Relaxed structures: GeSi5N8

In GeSi5N8, every Ge atom was replaced by Zr, Hf or Pb. Each began in the structure of GeSi5N8, and the atoms and the lattice relaxed within its symmetry.

PbSi5N8 (I-4), relaxed in PBE (VASP):
{"group": "I-4", "cell": {"a": 6.685, "c": 6.831}, "sites": [["N", "8g", 0.0382, 0.7204, 0.5976], ["N", "8g", 0.0464, 0.7548, 0.1801], ["Pb", "2a", 0, 0, 0], ["Si", "2d", 0, 0.5, 0.75], ["Si", "8g", 0.1112, 0.2513, 0.3797]]}

PbSi5N8 (I-4), held on the lattice of GeSi5N8, relaxed in PBE (VASP):
{"group": "I-4", "cell": {"a": 6.536, "c": 6.585}, "sites": [["N", "8g", 0.0353, 0.7251, 0.6032], ["N", "8g", 0.0422, 0.7497, 0.174], ["Pb", "2a", 0, 0, 0], ["Si", "2d", 0, 0.5, 0.75], ["Si", "8g", 0.1106, 0.2503, 0.3808]]}
